Relaxed structures: RbBr2Cl

In RbBr2Cl, one Cl atom in 6 was replaced by F, Se or I. All runs used one cell of 24 atoms, in which the atoms and the lattice relaxed.

RbBr2Cl (P-1), relaxed in PBEsol:
{"group": "P-1", "cell": {"a": 6.142, "b": 7.336, "c": 8.679, "alpha": 98.21, "beta": 92.68, "gamma": 109.23}, "sites": [["Br", "2i", 0.1426, 0.1538, 0.9013], ["Br", "2i", 0.2323, 0.4209, 0.7423], ["Cl", "2i", 0.328, 0.6897, 0.5824], ["Rb", "2i", 0.1674, 0.3169, 0.3002]]}

RbBr2Cl (P-1), relaxed in HSE06:
{"group": "P-1", "cell": {"a": 6.304, "b": 7.508, "c": 9.001, "alpha": 99.96, "beta": 92.66, "gamma": 109.05}, "sites": [["Br", "2i", 0.1418, 0.1675, 0.8987], ["Br", "2i", 0.2289, 0.4202, 0.7484], ["Cl", "2i", 0.3224, 0.6793, 0.5943], ["Rb", "2i", 0.1686, 0.3126, 0.3016]]}

RbBr2Cl (P-1), relaxed in HISS:
{"group": "P-1", "cell": {"a": 6.231, "b": 7.429, "c": 8.93, "alpha": 99.89, "beta": 92.78, "gamma": 108.55}, "sites": [["Br", "2i", 0.143, 0.1677, 0.9017], ["Br", "2i", 0.2288, 0.4178, 0.7518], ["Cl", "2i", 0.3213, 0.6795, 0.5933], ["Rb", "2i", 0.1691, 0.3112, 0.3071]]}

F substituting for Cl in RbBr2Cl (P-1), 1 in 6, relaxed in PBEsol:
24
Lattice="3.1348 5.5757 8.3294 6.2412 1.8445 -8.4531 -8.755 6.8617 0.1303" pbc="T T T"
Br 3.216 5.512 -6.264
Rb 6.293 3.763 -5.924
Cl 3.264 3.33 -5.054
F 6.224 5.126 -3.488
Cl 0.323 5.54 -3.374
Rb 3.568 5.462 -2.652
Rb -2.798 5.252 -2.421
Br 0.337 3.397 -2.119
Br -2.359 10.224 -2.138
Br 4.012 8.477 -0.954
Br 0.394 1.242 -0.861
Br -2.118 8.24 -0.762
Br 3.034 6.003 0.756
Br 0.113 13.076 0.887
Br -3.121 5.838 0.978
Br 3.047 3.9 2.072
Br 0.253 10.954 2.153
Rb 3.353 9.127 2.368
Rb -2.68 8.944 2.594
Cl 0.376 8.778 3.44
Cl -5.676 8.622 3.537
Cl -2.866 10.963 5.145
Rb -6.143 10.808 5.848
Br -2.595 8.805 6.313

F substituting for Cl in RbBr2Cl (P-1), 1 in 6, relaxed in r2SCAN:
24
Lattice="3.1152 5.5023 8.3345 6.4063 1.9375 -8.6136 -8.7913 6.7521 0.1776" pbc="T T T"
Br 3.329 5.435 -6.402
Rb 6.408 3.742 -6.037
Cl 3.353 3.247 -5.139
F 6.342 5.175 -3.633
Cl 0.398 5.658 -3.51
Rb 3.671 5.49 -2.781
Rb -2.75 5.318 -2.502
Br 0.417 3.528 -2.189
Br -2.216 10.2 -2.171
Br 4.236 8.533 -1.078
Br 0.443 1.393 -0.889
Br -1.909 8.263 -0.744
Br 3.005 5.877 0.675
Br 0.162 12.887 0.779
Br -3.102 5.659 0.981
Br 3.011 3.796 2.026
Br 0.273 10.785 2.079
Rb 3.398 9.032 2.288
Rb -2.705 8.787 2.647
Cl 0.404 8.617 3.428
Cl -5.725 8.426 3.61
Cl -2.894 10.93 5.15
Rb -6.213 10.758 5.839
Br -2.575 8.767 6.353

F substituting for Cl in RbBr2Cl (P-1), 1 in 6, relaxed in HSE06:
24
Lattice="3.2435 5.5821 8.4299 6.3799 2.0849 -8.6854 -8.9578 7.0493 -0.0264" pbc="T T T"
Br 3.31 5.843 -6.564
Rb 6.456 3.965 -6.096
Cl 3.352 3.653 -5.342
F 6.391 5.276 -3.586
Cl 0.358 5.683 -3.462
Rb 3.695 5.723 -2.833
Rb -2.856 5.48 -2.597
Br -2.391 10.567 -2.372
Br 0.308 3.535 -2.201
Br 4.181 8.836 -1.18
Br -2.153 8.62 -0.999
Br 0.264 1.41 -0.95
Br 3.091 6.075 0.698
Br 0.079 13.351 0.677
Br -3.143 5.899 0.922
Br 0.264 11.27 1.924
Br 3.129 4.007 1.994
Rb 3.486 9.327 2.262
Rb -2.703 9.107 2.508
Cl 0.427 9.088 3.237
Cl -5.785 8.904 3.311
Cl -2.9 11.064 5.176
Rb -6.289 11.011 5.752
Br -2.585 8.902 6.34

F substituting for Cl in RbBr2Cl (P-1), 1 in 6, relaxed in HISS:
24
Lattice="3.2105 5.5337 8.4059 6.3211 2.0779 -8.6697 -8.8652 6.9893 -0.0265" pbc="T T T"
Br 3.279 5.823 -6.588
Rb 6.397 3.946 -6.052
Cl 3.319 3.629 -5.342
F 6.336 5.242 -3.583
Cl 0.366 5.631 -3.444
Rb 3.677 5.689 -2.869
Rb -2.823 5.44 -2.623
Br -2.344 10.46 -2.342
Br 0.301 3.484 -2.164
Br 4.121 8.772 -1.157
Br -2.103 8.551 -0.981
Br 0.237 1.396 -0.92
Br 0.081 13.246 0.648
Br 3.074 6.031 0.662
Br -3.105 5.847 0.888
Br 3.104 4.004 1.945
Br 0.256 11.21 1.889
Rb 3.448 9.256 2.283
Rb -2.669 9.02 2.532
Cl 0.425 9.009 3.238
Cl -5.721 8.827 3.293
Cl -2.869 10.968 5.161
Rb -6.226 10.92 5.693
Br -2.565 8.81 6.347

I substituting for Cl in RbBr2Cl (P-1), 1 in 6, relaxed in PBEsol:
24
Lattice="3.2151 5.2395 8.5943 6.4914 1.598 -8.6694 -9.0215 6.295 0.2599" pbc="T T T"
Br 3.392 4.835 -6.403
Rb 6.543 3.189 -5.93
Cl 3.462 2.78 -4.922
Cl 0.187 5.243 -3.598
Rb -2.859 4.929 -2.566
Rb 3.234 5.014 -2.596
Br 6.511 3.919 -2.393
Br 0.282 3.194 -2.149
Br -2.588 7.917 -0.808
Br 0.456 1.169 -0.724
Br 4.022 7.791 -0.683
Br -3.142 5.259 0.832
Br 2.947 5.333 0.862
Br 0.254 11.834 1.035
Br 3.107 3.285 2.262
Br 0.368 9.748 2.392
Rb -2.718 8.069 2.671
Rb 3.556 8.151 2.765
Cl 0.416 7.664 3.803
Cl -5.8 7.528 3.93
I 0.098 4.687 4.923
Cl -2.73 10.236 5.072
Rb -5.665 9.727 6.321
Br -2.584 8.195 6.532

I substituting for Cl in RbBr2Cl (P-1), 1 in 6, relaxed in r2SCAN:
24
Lattice="3.3114 5.2803 8.5734 6.6135 1.8349 -8.758 -8.9901 6.2134 0.2261" pbc="T T T"
Br 3.543 4.912 -6.45
Rb 6.742 3.332 -6.012
Cl 3.612 2.858 -4.959
Cl 0.273 5.414 -3.684
Rb 3.341 5.199 -2.663
Rb -2.796 5.046 -2.6
Br 6.657 4.167 -2.47
Br 0.352 3.341 -2.215
Br -2.48 8.08 -0.897
Br 0.463 1.306 -0.802
Br 4.224 8.046 -0.792
Br 3.009 5.378 0.84
Br -3.098 5.105 0.875
Br 0.363 11.982 0.88
Br 3.188 3.31 2.216
Br 0.51 9.916 2.263
Rb -2.547 8.05 2.603
Rb 3.758 8.281 2.687
Cl 0.609 7.849 3.703
Cl -5.656 7.448 3.855
I 0.125 4.677 4.895
Cl -2.591 10.266 5.016
Rb -5.559 9.721 6.244
Br -2.448 8.212 6.499

I substituting for Cl in RbBr2Cl (P-1), 1 in 6, relaxed in HSE06 (doubtful: this method may have relaxed the cell to another structure than the given one):
24
Lattice="3.2717 5.2596 8.7703 6.5513 1.8676 -8.9872 -9.3572 6.8761 -0.0082" pbc="T T T"
Br 3.33 5.461 -6.841
Rb 6.593 3.49 -6.338
Cl 3.445 3.398 -5.371
I 6.636 6.302 -3.825
Cl 0.114 5.425 -3.637
Rb -3.032 5.39 -2.78
Rb 3.215 5.277 -2.684
Br -2.776 10.825 -2.489
Br 0.208 3.317 -2.245
Br -2.825 8.57 -1.181
Br 3.851 8.372 -0.983
Br 0.363 1.29 -0.889
Br -3.34 5.581 0.736
Br 3.019 5.603 0.823
Br 0.18 12.505 0.77
Br 0.259 10.443 2.131
Br 3.163 3.557 2.177
Rb -2.925 8.665 2.374
Rb 3.507 8.643 2.58
Cl -6.099 8.354 3.545
Cl 0.286 8.374 3.496
Cl -2.896 10.525 5.089
Rb -5.898 10.2 6.281
Br -2.787 8.474 6.561

I substituting for Cl in RbBr2Cl (P-1), 1 in 6, relaxed in HISS (doubtful: this method may have relaxed the cell to another structure than the given one):
24
Lattice="3.239 5.2125 8.7405 6.4984 1.8598 -8.966 -9.2561 6.795 0.0024" pbc="T T T"
Br 3.354 5.495 -6.882
Rb 6.523 3.434 -6.302
Cl 3.427 3.394 -5.36
Cl 0.114 5.367 -3.629
Rb -2.999 5.411 -2.829
Rb 3.17 5.202 -2.702
Br -2.747 10.753 -2.471
Br 0.184 3.239 -2.216
Br -2.849 8.494 -1.136
Br 3.9 8.262 -0.958
Br 0.304 1.245 -0.881
Br -3.196 5.575 0.694
Br 2.914 5.568 0.798
Br 0.251 12.357 0.756
Br 3.082 3.56 2.14
Br 0.29 10.324 2.121
Rb -2.906 8.62 2.387
Rb 3.504 8.539 2.62
Cl -6.046 8.27 3.536
Cl 0.285 8.278 3.502
Cl -2.863 10.402 5.091
I 0.099 4.404 5.153
Rb -5.812 10.021 6.271
Br -2.708 8.334 6.585
